Relaxed structures: CaMgSi

The outermost plane of Mg on both faces of a (11-20) film of CaMgSi was replaced by Sc, Ag or Cd. The film has 12 atoms in its cell. They relaxed, at the in-plane lattice that an earlier step gave it.

A (11-20) film of CaMgSi, about 9 Å thick (on the ordered crystal's own axes), relaxed in PBEsol (GPAW):
12
Lattice="7.9216 0 0 0 3.7767 0 0 0 19.8537" pbc="T T F"
Mg 6.723 1.888 6.037
Ca 3.772 0 6.422
Si 1.412 1.888 6.603
Ca 7.872 0 8.582
Si 5.306 1.888 8.586
Mg 2.64 1.888 8.91
Mg 6.601 1.888 10.944
Ca 3.911 0 11.272
Si 1.345 1.888 11.268
Si 5.372 1.888 13.251
Ca 7.733 0 13.431
Mg 2.762 1.888 13.817

A (11-20) film of CaMgSi, about 9 Å thick (on the ordered crystal's own axes), with Sc for the outermost Mg, relaxed in PBEsol (GPAW):
12
Lattice="7.9216 0 0 0 3.7767 0 0 0 20.7742" pbc="T T F"
Sc 6.686 1.888 6.615
Ca 3.707 0 6.902
Si 1.322 1.888 7.124
Si 5.37 1.888 8.989
Ca 0.034 0 9.171
Mg 2.685 1.888 9.369
Mg 6.646 1.888 11.405
Ca 3.995 0 11.603
Si 1.409 1.888 11.786
Si 5.283 1.888 13.65
Ca 7.668 0 13.872
Sc 2.726 1.888 14.159

A (11-20) film of CaMgSi, about 9 Å thick (on the ordered crystal's own axes), with Ag for the outermost Mg, relaxed in PBEsol (GPAW):
12
Lattice="7.9216 0 0 0 3.7767 0 0 0 20.7742" pbc="T T F"
Ca 3.808 0 7.001
Si 1.384 1.888 7.014
Ag 6.81 1.888 7.14
Si 5.235 1.888 9.104
Ca 7.903 0 9.179
Mg 2.585 1.888 9.335
Mg 6.546 1.888 11.439
Ca 3.942 0 11.595
Si 1.274 1.888 11.671
Ag 2.849 1.888 13.634
Ca 7.769 0 13.773
Si 5.345 1.888 13.76

A (11-20) film of CaMgSi, about 9 Å thick (on the ordered crystal's own axes), with Cd for the outermost Mg, relaxed in PBEsol (GPAW):
12
Lattice="7.9216 0 0 0 3.7767 0 0 0 20.7742" pbc="T T F"
Cd 6.711 1.888 6.572
Ca 3.867 0 6.845
Si 1.433 1.888 7.003
Ca 7.832 0 8.994
Si 5.265 1.888 9.123
Mg 2.617 1.888 9.334
Mg 6.578 1.888 11.44
Si 1.304 1.888 11.652
Ca 3.872 0 11.78
Si 5.394 1.888 13.771
Ca 7.828 0 13.93
Cd 2.75 1.888 14.202
